Relaxed structures: YScCS

In YScCS, one Y atom in 13 was replaced by Zr or Pb. All runs used one cell of 52 atoms, in which the atoms and the lattice relaxed.

Zr substituting for Y in YScCS (R3m), 1 in 13, relaxed in r2SCAN:
{"group": "R3", "cell": {"a": 12.912, "c": 18.344}, "sites": [["C", "3a", 0, 0, 0.7982], ["C", "9b", 0.025, 0.4344, 0.4647], ["C", "9b", 0.053, 0.8721, 0.1314], ["C", "9b", 0.1021, 0.7432, 0.4649], ["C", "9b", 0.1685, 0.0481, 0.4681], ["S", "3a", 0, 0, 0.3073], ["S", "9b", 0.0261, 0.4356, 0.9748], ["S", "9b", 0.05, 0.875, 0.6388], ["S", "9b", 0.1027, 0.7437, 0.9748], ["S", "9b", 0.1798, 0.0517, 0.9743], ["Sc", "3a", 0, 0, 0.0655], ["Sc", "9b", 0.0292, 0.4369, 0.7321], ["Sc", "9b", 0.0514, 0.8714, 0.3982], ["Sc", "9b", 0.1015, 0.7433, 0.7319], ["Sc", "9b", 0.1794, 0.0513, 0.7318], ["Y", "9b", 0.0266, 0.4375, 0.2058], ["Y", "9b", 0.0516, 0.8722, 0.8717], ["Y", "9b", 0.1029, 0.7425, 0.2059], ["Y", "9b", 0.1797, 0.0514, 0.2055], ["Zr", "3a", 0, 0, 0.5301]]}

Zr substituting for Y in YScCS (R3m), 1 in 13, relaxed in PBEsol:
{"group": "R3", "cell": {"a": 12.77, "c": 18.116}, "sites": [["C", "3a", 0, 0, 0.798], ["C", "9b", 0.0252, 0.4346, 0.4645], ["C", "9b", 0.0527, 0.8719, 0.1312], ["C", "9b", 0.1021, 0.7433, 0.4647], ["C", "9b", 0.1693, 0.0483, 0.4678], ["S", "3a", 0, 0, 0.3075], ["S", "9b", 0.026, 0.4357, 0.9749], ["S", "9b", 0.0499, 0.8754, 0.6387], ["S", "9b", 0.1026, 0.7437, 0.9749], ["S", "9b", 0.1799, 0.0516, 0.9744], ["Sc", "3a", 0, 0, 0.0649], ["Sc", "9b", 0.0283, 0.4367, 0.7317], ["Sc", "9b", 0.0514, 0.8715, 0.3977], ["Sc", "9b", 0.1017, 0.7437, 0.7313], ["Sc", "9b", 0.1795, 0.0513, 0.7314], ["Y", "9b", 0.0266, 0.4373, 0.2064], ["Y", "9b", 0.0515, 0.8721, 0.8725], ["Y", "9b", 0.1028, 0.7426, 0.2065], ["Y", "9b", 0.1797, 0.0514, 0.206], ["Zr", "3a", 0, 0, 0.5313]]}

Zr substituting for Y in YScCS (R3m), 1 in 13, relaxed in r2SCAN+rVV10:
{"group": "R3", "cell": {"a": 12.878, "c": 18.29}, "sites": [["C", "3a", 0, 0, 0.2018], ["C", "9b", 0.0255, 0.5901, 0.8685], ["C", "9b", 0.0482, 0.1688, 0.532], ["C", "9b", 0.1011, 0.3584, 0.8687], ["C", "9b", 0.1809, 0.128, 0.8686], ["S", "3a", 0, 0, 0.6926], ["S", "9b", 0.0257, 0.5896, 0.3585], ["S", "9b", 0.0517, 0.1798, 0.0257], ["S", "9b", 0.1023, 0.3594, 0.3585], ["S", "9b", 0.1749, 0.1249, 0.3612], ["Sc", "3a", 0, 0, 0.9346], ["Sc", "9b", 0.0248, 0.5898, 0.6016], ["Sc", "9b", 0.0513, 0.1794, 0.2683], ["Sc", "9b", 0.1035, 0.3622, 0.6013], ["Sc", "9b", 0.1801, 0.1286, 0.6019], ["Y", "9b", 0.0269, 0.5908, 0.1273], ["Y", "9b", 0.0514, 0.1797, 0.7944], ["Y", "9b", 0.1041, 0.3598, 0.1274], ["Y", "9b", 0.1794, 0.1278, 0.1281], ["Zr", "3a", 0, 0, 0.4696]]}

Pb substituting for Y in YScCS (R3m), 1 in 13, relaxed in r2SCAN:
{"group": "R3", "cell": {"a": 12.933, "c": 18.495}, "sites": [["C", "3a", 0, 0, 0.8769], ["C", "9b", 0.0257, 0.435, 0.5437], ["C", "9b", 0.0517, 0.8715, 0.2097], ["C", "9b", 0.1012, 0.7455, 0.5432], ["C", "9b", 0.1831, 0.0522, 0.5352], ["Pb", "3a", 0, 0, 0.5969], ["S", "3a", 0, 0, 0.3845], ["S", "9b", 0.0232, 0.4345, 0.0508], ["S", "9b", 0.052, 0.8699, 0.7227], ["S", "9b", 0.1018, 0.744, 0.0508], ["S", "9b", 0.1791, 0.0509, 0.0518], ["Sc", "3a", 0, 0, 0.1436], ["Sc", "9b", 0.0257, 0.436, 0.8099], ["Sc", "9b", 0.0524, 0.8687, 0.4731], ["Sc", "9b", 0.1035, 0.7436, 0.8101], ["Sc", "9b", 0.1781, 0.0501, 0.8096], ["Y", "9b", 0.0272, 0.4385, 0.2827], ["Y", "9b", 0.0516, 0.8722, 0.9492], ["Y", "9b", 0.1035, 0.7419, 0.2828], ["Y", "9b", 0.1797, 0.0509, 0.2827]]}

Pb substituting for Y in YScCS (R3m), 1 in 13, relaxed in PBEsol:
{"group": "R3", "cell": {"a": 12.787, "c": 18.269}, "sites": [["C", "3a", 0, 0, 0.8768], ["C", "9b", 0.0258, 0.4352, 0.5435], ["C", "9b", 0.0514, 0.8712, 0.2096], ["C", "9b", 0.1012, 0.7456, 0.5427], ["C", "9b", 0.1834, 0.0523, 0.5351], ["Pb", "3a", 0, 0, 0.5962], ["S", "3a", 0, 0, 0.3848], ["S", "9b", 0.023, 0.4343, 0.0509], ["S", "9b", 0.0514, 0.8713, 0.7222], ["S", "9b", 0.1016, 0.744, 0.0509], ["S", "9b", 0.1793, 0.0511, 0.0519], ["Sc", "3a", 0, 0, 0.1432], ["Sc", "9b", 0.0255, 0.4359, 0.8095], ["Sc", "9b", 0.0526, 0.8685, 0.4724], ["Sc", "9b", 0.1037, 0.7439, 0.8096], ["Sc", "9b", 0.1784, 0.0503, 0.8095], ["Y", "9b", 0.0274, 0.4385, 0.2833], ["Y", "9b", 0.0516, 0.8721, 0.9499], ["Y", "9b", 0.1036, 0.742, 0.2834], ["Y", "9b", 0.1797, 0.0509, 0.2835]]}

Pb substituting for Y in YScCS (R3m), 1 in 13, relaxed in r2SCAN+rVV10:
{"group": "R3", "cell": {"a": 12.898, "c": 18.44}, "sites": [["C", "3a", 0, 0, 0.7999], ["C", "9b", 0.0257, 0.435, 0.4667], ["C", "9b", 0.0517, 0.8714, 0.1327], ["C", "9b", 0.1012, 0.7454, 0.4661], ["C", "9b", 0.183, 0.0521, 0.4583], ["Pb", "3a", 0, 0, 0.52], ["S", "3a", 0, 0, 0.3076], ["S", "9b", 0.0232, 0.4345, 0.9739], ["S", "9b", 0.0518, 0.8703, 0.6456], ["S", "9b", 0.1018, 0.744, 0.9739], ["S", "9b", 0.1792, 0.0509, 0.9749], ["Sc", "3a", 0, 0, 0.0666], ["Sc", "9b", 0.0257, 0.436, 0.7329], ["Sc", "9b", 0.0524, 0.8687, 0.396], ["Sc", "9b", 0.1035, 0.7437, 0.7331], ["Sc", "9b", 0.1782, 0.0503, 0.7326], ["Y", "9b", 0.0273, 0.4386, 0.2059], ["Y", "9b", 0.0516, 0.8722, 0.8724], ["Y", "9b", 0.1036, 0.7419, 0.2061], ["Y", "9b", 0.1798, 0.0509, 0.206]]}
